Hf4CuC2S (P-6m2)

Hf4CuC2S was derived from Hf4AuC2S (P-6m2) by replacing Au by Cu.

Method
We optimised the atoms and lattice with plane-wave PBEsol, keeping the symmetry. For comparison we relaxed it with the hybrid HSE06, the machine-learned potential MACE-MPA-0 and r2SCAN.

Computing times, on virtual CPUs of a shared AMD EPYC server
Method | k-points | One run
PBEsol | 14×14×3 | 57 s on 1 CPU
r2SCAN | 14×14×3 | 85 s on 1 CPU
HSE06 | 11×11×3 | 42 s on 8 CPUs
HSE03 | 11×11×3 | 42 s on 8 CPUs
MACE-MPA-0 | n/a | under 1 s on 1 CPU
One run is the wall time to compute the 8-atom cell from scratch, at fixed geometry with those k-points, plus any analysis of its bands, orbitals and charges, which differs between methods.

PBEsol: This metal's shear constants change too much with the k-mesh or smearing to give. The formation energy's elemental references include diamond-cubic C and the S8 molecule. HSE06 tends to make a metal's bands too wide and its moments too large, so a GGA is often nearer to measurement. The density of states is a broadened average over interpolated bands, and can be 20% or more from the value at the Fermi level itself.

Properties
Formation energy (eV/atom): PBEsol gives −0.944, HSE06 gives −0.962, MACE-MPA-0 gives −0.923, r2SCAN gives −1.007
Volume per atom (Å³): PBEsol gives 14.78, HSE06 gives 15.31, MACE-MPA-0 gives 15.27, r2SCAN gives 15.14
Density of states at E_F (states/eV per atom): PBEsol gives 0.59, HSE06 gives 0.48, r2SCAN gives 0.61
Highest phonon at Γ (cm⁻¹): PBEsol gives 585, MACE-MPA-0 gives 425

It has no band gap in PBEsol, and the states at the Fermi level are mainly Hf d. It has none in HSE06 or HSE03 either.

Stability
At 0 K, PBEsol finds it unstable against strain.

Structure
{"space_group": "P-6m2 (No. 187)", "abc_angstrom": [3.287, 3.287, 12.637], "angles": [90, 90, 120], "sites": [["C", "2h", 0.3333, 0.6667, 0.2605], ["S", "1b", 0, 0, 0.5], ["Hf", "2i", 0.6667, 0.3333, 0.3583], ["Hf", "2g", 0, 0, 0.161], ["Cu", "1e", 0.6667, 0.3333, 0]]}